Relaxed structures: NbWPd8

In NbWPd8, every Pd atom was replaced by Co or Au. Each began in the structure of NbWPd8, and the atoms and the lattice relaxed within its symmetry.

NbWPd8 (P4/m), relaxed in r2SCAN (VASP):
{"group": "P4/m", "cell": {"a": 6.268, "c": 3.838}, "sites": [["Nb", "1d", 0.5, 0.5, 0.5], ["Pd", "4j", 0.2033, 0.3961, 0], ["Pd", "4k", 0.0981, 0.7063, 0.5], ["W", "1a", 0, 0, 0]]}

NbWPd8 (P4/m), relaxed in PBEsol (VASP):
{"group": "P4/m", "cell": {"a": 6.203, "c": 3.824}, "sites": [["Nb", "1d", 0.5, 0.5, 0.5], ["Pd", "4j", 0.2028, 0.3961, 0], ["Pd", "4k", 0.0984, 0.7055, 0.5], ["W", "1a", 0, 0, 0]]}

NbWPd8 (P4/m), relaxed in TM (VASP):
{"group": "P4/m", "cell": {"a": 6.226, "c": 3.836}, "sites": [["Nb", "1d", 0.5, 0.5, 0.5], ["Pd", "4j", 0.2025, 0.3965, 0], ["Pd", "4k", 0.0983, 0.7052, 0.5], ["W", "1a", 0, 0, 0]]}

NbWPd8 (P4/m), relaxed in SCAN (VASP):
{"group": "P4/m", "cell": {"a": 6.236, "c": 3.825}, "sites": [["Nb", "1d", 0.5, 0.5, 0.5], ["Pd", "4j", 0.2019, 0.3955, 0], ["Pd", "4k", 0.0978, 0.7077, 0.5], ["W", "1a", 0, 0, 0]]}

NbWCo8 (P4/m), spin-polarized, relaxed in PBEsol (VASP):
{"group": "P4/m", "cell": {"a": 5.669, "c": 3.52}, "sites": [["Co", "4j", 0.1876, 0.4015, 0], ["Co", "4k", 0.0911, 0.6934, 0.5], ["Nb", "1d", 0.5, 0.5, 0.5], ["W", "1a", 0, 0, 0]]}

NbWAu8 (P4/m), relaxed in PBEsol (VASP):
{"group": "P4/m", "cell": {"a": 6.373, "c": 4.126}, "sites": [["Au", "4j", 0.2038, 0.3928, 0], ["Au", "4k", 0.1034, 0.7049, 0.5], ["Nb", "1d", 0.5, 0.5, 0.5], ["W", "1a", 0, 0, 0]]}

NbWAu8 (P4/m), relaxed in TM (VASP):
{"group": "P4/m", "cell": {"a": 6.381, "c": 4.143}, "sites": [["Au", "4j", 0.2033, 0.3935, 0], ["Au", "4k", 0.1025, 0.7044, 0.5], ["Nb", "1d", 0.5, 0.5, 0.5], ["W", "1a", 0, 0, 0]]}

NbWAu8 (P4/m), relaxed in SCAN (VASP):
{"group": "P4/m", "cell": {"a": 6.31, "c": 4.213}, "sites": [["Au", "4j", 0.2049, 0.3898, 0], ["Au", "4k", 0.1007, 0.706, 0.5], ["Nb", "1d", 0.5, 0.5, 0.5], ["W", "1a", 0, 0, 0]]}

NbWAu8 (P4/m), held on the lattice of NbWPd8, relaxed in r2SCAN (VASP):
{"group": "P4/m", "cell": {"a": 6.268, "c": 3.838}, "sites": [["Au", "4j", 0.2016, 0.3953, 0], ["Au", "4k", 0.1039, 0.7028, 0.5], ["Nb", "1d", 0.5, 0.5, 0.5], ["W", "1a", 0, 0, 0]]}

NbWAu8 (P4/m), held on the lattice of NbWPd8, relaxed in PBEsol (VASP):
{"group": "P4/m", "cell": {"a": 6.203, "c": 3.824}, "sites": [["Au", "4j", 0.2015, 0.3953, 0], ["Au", "4k", 0.104, 0.7025, 0.5], ["Nb", "1d", 0.5, 0.5, 0.5], ["W", "1a", 0, 0, 0]]}
